ScCrO4 (I41/amd)

The starting structure is a calculated one from the Alexandria database (agm002173743).

r2SCAN: meta-GGA DFT (our DFT code), gave the structure
PBEsol: plane-wave DFT (our DFT code), relaxed for itself
PBEsol+SOC: plane-wave DFT (VASP), at the r2SCAN geometry

Computing times, on virtual CPUs of a shared AMD EPYC server
Method | k-points | One run
r2SCAN (our DFT code) | 7×7×7 | 84 s on 1 CPU
r2SCAN (VASP) | 7×7×7 | not given
PBEsol (our DFT code) | 7×7×7 | 55 s on 1 CPU
PBEsol+SOC (VASP) | 7×7×7 | not given
OFR2 (VASP) | 7×7×7 | not given
r2SCAN (our DFT code, second run) | 7×7×7 | 58 s on 1 CPU
TASK (VASP) | 7×7×7 | not given
HSE06 (our DFT code) | 7×7×7 | 86 s on 12 CPUs
One run is the wall time to compute the 12-atom cell from scratch, at fixed geometry with those k-points, plus any analysis of its bands, orbitals and charges, which differs between methods.

r2SCAN tends to overstate a metal's moments. r2SCAN often misses the gap of magnetic compounds like this one. Bulk ScCrO4 was computed with parallel spins. At its relaxed geometry under PBEsol, the lower of two antiparallel starts ends within 15 meV per magnetic atom, so the true order is left open.

The crystal is tetragonal (I41/amd). Its primitive cell in extended XYZ format, in Å:
12
Lattice="3.0344 -4.7858 0 3.0344 4.7858 0 -3.0344 0 4.7858" pbc="T T T"
O 1.086 -0.913 0.913
O 3.466 -1.479 1.479
O 1.949 -3.872 0.913
O 2.603 1.479 1.479
O 1.086 -3.872 3.872
O 0.432 1.479 3.306
O 1.949 -0.913 3.872
O -0.432 -1.479 3.306
Sc 1.517 -2.393 2.393
Sc 3.034 0 0
Cr 1.517 2.393 2.393
Cr 0 0 0

Formation energy (eV/atom): r2SCAN gives −2.699, PBEsol gives −2.551
Spin moment per atom (μB): r2SCAN gives 0.17, PBEsol gives 0.16, PBEsol+SOC gives 0.16
Volume per atom (Å³): r2SCAN gives 11.58, PBEsol gives 11.45
Bulk modulus (GPa): PBEsol gives 159

It has no band gap in r2SCAN, and the states at the Fermi level are mainly Cr d and O p. PBEsol+DMFT in the program w2dynamics has no result, as its self-consistent loop didn't settle.

At 0 K, PBEsol finds no imaginary vibration at the zone centre, though the machine-learned potential MACE-MPA-0 finds it unstable against strain.